Computed properties of Au4CoIn2Sn (Pmm2)

Au4CoIn2Sn was built from Au4CuIn2Sn (Pmm2; itself made from Au4In3Sn by substitution) by replacing Cu by Ag, then replacing Ag by Co.

How was it computed?
Structure relaxed by PBEsol in the program VASP. Relaxed separately: the machine-learned potential PET-OMat-S and r2SCAN (VASP).

Computing times, on virtual CPUs of a shared server
Method | k-points | One run
PBEsol (VASP) | 10×8×3 | 2.3 min on 8 CPUs
r2SCAN (VASP) | 10×8×3 | 8 min on 16 CPUs
PET-OMat-S | n/a | under 1 s on 1 CPU
One run is the wall time to compute the 8-atom cell from scratch, at fixed geometry with those k-points, plus any analysis of its bands, orbitals and charges, which differs between methods.

A machine-learned potential finds that this structure, once disturbed, distorts and gains at least 72 meV per atom. The density of states is a broadened average over interpolated bands, and can be 20% or more from the value at the Fermi level itself. The spins were started parallel, and another order may lie lower.

Where are the atoms?
{"space_group": "Pmm2 (No. 25)", "abc_angstrom": [3.297, 4.374, 10.538], "angles": [90, 90, 90], "sites": [["Co", "1b", 0, 0.5, 0.8569], ["In", "1a", 0, 0, 0.1412], ["In", "1c", 0.5, 0, 0.6597], ["Sn", "1d", 0.5, 0.5, 0.3426], ["Au", "1d", 0.5, 0.5, 0.0695], ["Au", "1b", 0, 0.5, 0.6037], ["Au", "1a", 0, 0, 0.419], ["Au", "1c", 0.5, 0, 0.9074]]}

What does the calculation predict?
Property | Method and value
Formation energy (eV/atom) | PBEsol gives 0.035, PET-OMat-S gives 0.018
Spin moment per atom (μB) | PBEsol gives 0.23, r2SCAN gives 0.25
Volume per atom (Å³) | PBEsol gives 19.00, PET-OMat-S gives 20.37, r2SCAN gives 19.74
Density of states at E_F (states/eV per atom) | PBEsol gives 0.79, r2SCAN gives 0.91

It has no band gap in PBEsol, and the states at the Fermi level are mainly Co d.

What is known of its stability?
At 0 K, PET-OMat-S finds it unstable, with imaginary vibration in a supercell of 32 atoms (down to 37i cm⁻¹). In PBEsol it is unstable against its elements.